MgLu2O4 (Cmce)

MgLu2O4 was derived from MgLa2O4 (Cmce) by replacing La by Lu.

Our DFT code relaxed the cell in HSE06, with our DFT code's soft PAW datasets, plane waves to 420 eV, Gaussian smearing of 0.02 eV. That geometry also served for mBJ (VASP). A copy was also relaxed with r2SCAN (our DFT code) and the machine-learned potential SevenNet-0.

Computing times, on virtual CPUs of a shared AMD EPYC server
Method | k-points | One run
HSE06 (our DFT code) | 5×5×5 | 80 s on 4 CPUs
HSE06 (VASP) | 3×3×3 | not given
r2SCAN (our DFT code) | 5×5×5 | 38 s on 1 CPU
mBJ (VASP) | 5×5×5 | not given
HLE17 (VASP) | 5×5×5 | not given
DD-PBE0 (our DFT code) | 3×3×3 | 65 s on 1 CPU
HSE06+BSE (VASP) | 5×5×4 | not given
SevenNet-0 | n/a | under 1 s on 1 CPU
One run is the wall time to compute the 14-atom cell from scratch, at fixed geometry with those k-points, plus any analysis of its bands, orbitals and charges, which differs between methods. One run of DD-PBE0 (our DFT code) leaves out the run for its permittivity. Semilocal runs correct the energies, forces and stresses of HSE06 (VASP) for a coarse k-mesh, and a single run's time leaves them out. The time of a method with +BSE in its name includes its semilocal bands and screening, but not the run whose gap it borrows.

A machine-learned potential finds that this structure, once disturbed, distorts and gains at least 122 meV per atom.

The crystal is orthorhombic (Cmce). Its primitive cell in extended XYZ format, in Å:
14
Lattice="2.6691 -5.6715 0 2.6691 5.6715 0 0 0 5.4922" pbc="T T T"
O 1.335 -0.424 4.119
O 4.004 0.424 1.373
O 1.335 0.424 1.373
O 4.004 -0.424 4.119
O 2.669 2.075 3.334
O 2.669 -2.075 2.158
O 2.669 3.597 0.588
O 2.669 -3.597 4.905
Mg 2.669 0 2.746
Mg 0 0 0
Lu 2.669 1.605 5.458
Lu 2.669 -1.605 0.034
Lu 2.669 4.066 2.712
Lu 2.669 -4.066 2.78

Lu has 4 O at 2.09 to 2.27 Å; Mg has 6 O at 1.96 to 2.16 Å.

Property | Method and value
Band gap (eV) | HSE06 gives 5.41, r2SCAN gives 4.46, mBJ gives 5.87
Formation energy (eV/atom) | HSE06 gives −3.236, r2SCAN gives −3.418, SevenNet-0 gives −3.230
Volume per atom (Å³) | HSE06 gives 11.88, r2SCAN gives 11.80, SevenNet-0 gives 12.25
Harmonic-mean electron mass (m_e) | r2SCAN gives 0.379
Highest TO phonon at Γ (cm⁻¹) | SevenNet-0 gives 649

In HSE06 the gap is direct; the valence edge is mainly O p; the conduction edge is mainly Lu s, O s and Lu d. Excitons were added by the Bethe-Salpeter equation (HSE06+BSE, in VASP), on PBEsol bands moved rigidly to the gap of HSE06. The equation's k-mesh and limited bands can put its refractive index 5% off, or 10% near the absorption edge. HSE06's gap is often 1 to 3 eV too narrow in a wide-gap crystal, and about 1 eV in a thin film, which puts the excitons too low by as much, and an index up to 15% too high. In HSE06+BSE, the mean refractive index at 589 nm is 2.09.

At 0 K, PBEsol in our DFT code finds it unstable, with imaginary vibration at the zone centre (down to 160i cm⁻¹).